Crystal record: SnPb5SeTe5 (Cm)

This crystal was built from SnGe5SeTe5 (Cm; itself made from GeTe by substitution) by replacing Ge by Pb.

Method
We optimised the atoms and lattice with plane-wave r2SCAN in VASP, keeping the symmetry. We then ran the hybrid HSE06 (VASP) on the result. For comparison we relaxed it with PBEsol (VASP).

Computing times, on virtual CPUs of a shared Intel Xeon server
Method | k-points | One run
r2SCAN (VASP) | 7×4×7 | not given
r2SCAN (GPAW) | 7×4×7 | 53 min on 8 CPUs
PBEsol (VASP) | 7×4×7 | not given
TPSS (VASP) | 7×4×7 | not given
MS-B86bl (VASP) | 7×4×7 | not given
HSE06 (VASP) | 4×3×4 | not given
One run is the wall time to compute the 12-atom cell from scratch, at fixed geometry with those k-points, plus any analysis of its bands, orbitals and charges, which differs between methods.

Spin-orbit coupling is left out of the properties listed below, though the crystal holds Pb and Te.

Structure
The crystal is monoclinic (Cm). Its primitive cell in fractional coordinates:
a, b, c = 4.561, 7.922, 12.06 Å; α, β, γ = 109.1°, 100.9°, 90°
Pb 0.9972 0.0173 0.9944
Pb 0.664 0.9963 0.328
Pb 0.3412 0.0235 0.6823
Pb 0.1687 0.5127 0.3374
Pb 0.8348 0.4968 0.6696
Se 0.918 0.2488 0.8361
Sn 0.4963 0.4941 0.9926
Te 0.0761 0.731 0.1522
Te 0.7547 0.7522 0.5094
Te 0.4175 0.7399 0.8351
Te 0.5834 0.2493 0.1668
Te 0.2481 0.2381 0.4961

Sn has 2 Se at 3.16 and 4 Te at 3.11 to 3.27 Å.

Properties
Band gap (eV): r2SCAN gives 0.83, HSE06 gives 0.95, PBEsol gives 0.40
Formation energy (eV/atom): r2SCAN gives −0.488, PBEsol gives −0.380
Volume per atom (Å³): r2SCAN gives 33.62, PBEsol gives 32.14

In r2SCAN the gap is nearly direct; the valence edge is mainly Te p and Pb s; the conduction edge is mainly Pb p and Te s.

Stability
At 0 K, the machine-learned potential PET-OMAD-S finds no imaginary vibration in a supercell of 24 atoms.